Trigonal HfTa3Nb2C6 from first principles

The starting structure is that of TaC (Fm-3m), with 1/6 of the Ta replaced by Hf and 1/3 of the Ta replaced by Nb in one ordered arrangement.

We optimised the atoms and lattice with plane-wave r2SCAN in our DFT code, keeping the symmetry. For comparison we relaxed it with PBEsol (our DFT code).

Computing times, on virtual CPUs of a shared AMD EPYC server
Method | k-points | One run
r2SCAN (our DFT code) | 12×12×2 | 82 s on 1 CPU
PBEsol (our DFT code) | 12×12×2 | 43 s on 1 CPU
revTPSS (VASP) | 12×12×2 | not given
HSE06 (our DFT code) | 11×11×2 | 54 s on 6 CPUs
One run is the wall time to compute the 12-atom cell from scratch, at fixed geometry with those k-points, plus any analysis of its bands, orbitals and charges, which differs between methods.

The formation energy's elemental references include diamond-cubic C. The resistivity is only the part that phonons cause in a perfect, ordered crystal, by the Boltzmann equation with harmonic phonons and no thermal expansion. In tests, half of 74 compounds measured 1.1 to 2 times r2SCAN's value, or 1.2 to 2.1 times PBEsol's, in part from their defects. A quarter measured more, carbides often several times as much, and a few about a third less than was computed. Spin-orbit coupling is left out, and can matter with Hf or Ta: in tests with Ta, W, Re, Ir and Pt, leaving it out put the resistivity 4 to 36% low. The mean over directions is the inverse of the mean conductivity, and is near a polycrystal's value.

Property | r2SCAN | PBEsol
Formation energy (eV/atom) | −0.803 | −0.731
Volume per atom (Å³) | 11.36 | 11.16
Resistivity from phonons at 300 K (mean over directions), in μΩ cm | 30.1 | 22.8
Bulk modulus (GPa) | n/a | 320

It has no band gap in r2SCAN, and the states at the Fermi level are mainly Ta d, Nb d and C p. It has none in HSE06 either.

At 0 K, r2SCAN finds no imaginary vibration in a supercell of 600 atoms.

data_HfTa3Nb2C6
_symmetry_space_group_name_H-M 'P3m1'
_symmetry_Int_Tables_number 156
_cell_length_a 3.18
_cell_length_b 3.18
_cell_length_c 15.566
_cell_angle_alpha 90
_cell_angle_beta 90
_cell_angle_gamma 120
loop_
_atom_site_label
_atom_site_fract_x
_atom_site_fract_y
_atom_site_fract_z
C1 0.6667 0.3333 0.0862
C2 0 0 0.2527
C3 0.3333 0.6667 0.4161
C4 0.6667 0.3333 0.5805
C5 0 0 0.7446
C6 0.3333 0.6667 0.9201
Nb1 0 0 0.0036
Nb2 0.3333 0.6667 0.1679
Hf1 0.6667 0.3333 0.8331
Ta1 0.6667 0.3333 0.3336
Ta2 0 0 0.4989
Ta3 0.3333 0.6667 0.6627